Computed properties of RbNaBa2P2 (P-4m2)

This crystal was derived from KBaSb (F-43m) by replacing Sb by P, then making a 1 + 1 superlattice of K and Rb (001) planes, then replacing K by Na.

Our DFT code relaxed the cell in HSE06, with our DFT code's soft PAW datasets, plane waves to 420 eV, Gaussian smearing of 0.02 eV. A copy was also relaxed with r2SCAN (our DFT code) and the machine-learned potential PET-OMat-S.

Computing times, on virtual CPUs of a shared AMD EPYC server
Method | k-points | One run
HSE06 (our DFT code) | 5×5×4 | 62 s on 2 CPUs
r2SCAN (our DFT code) | 5×5×4 | 40 s on 1 CPU
r2SCAN (Quantum ESPRESSO) | 5×5×4 | not given
MS-B86bl (VASP) | 5×5×4 | not given
PET-OMat-S | n/a | under 1 s on 1 CPU
One run is the wall time to compute the 6-atom cell from scratch, at fixed geometry with those k-points, plus any analysis of its bands, orbitals and charges, which differs between methods.

The formation energy's elemental references include orthorhombic P.

{"space_group": "P-4m2 (No. 115)", "abc_angstrom": [5.344, 5.344, 7.533], "angles": [90, 90, 90], "sites": [["Rb", "1a", 0, 0, 0], ["Na", "1c", 0.5, 0.5, 0.5], ["P", "2g", 0.5, 0, 0.2633], ["Ba", "1b", 0.5, 0.5, 0], ["Ba", "1d", 0, 0, 0.5]]}

At 0 K, PBEsol in our DFT code finds no imaginary vibration at the zone centre.

Property | HSE06 | r2SCAN | PET-OMat-S
Band gap (eV) | 1.51 | 1.22 | n/a
Formation energy (eV/atom) | −0.762 | −0.852 | −0.661
Volume per atom (Å³) | 35.85 | 36.01 | 36.56
Bulk modulus (GPa) | 27 | 27 | 26
Harmonic-mean electron mass (m_e) | n/a | 0.293 | n/a
Harmonic-mean hole mass (m_e) | n/a | 1.26 | n/a

In HSE06 the gap is indirect. All-electron WC in the program Elk disagrees on the band gap, giving 0.77 eV. Local-orbital PBEsol in the program CP2K disagrees on the band gap, giving 0.79 eV.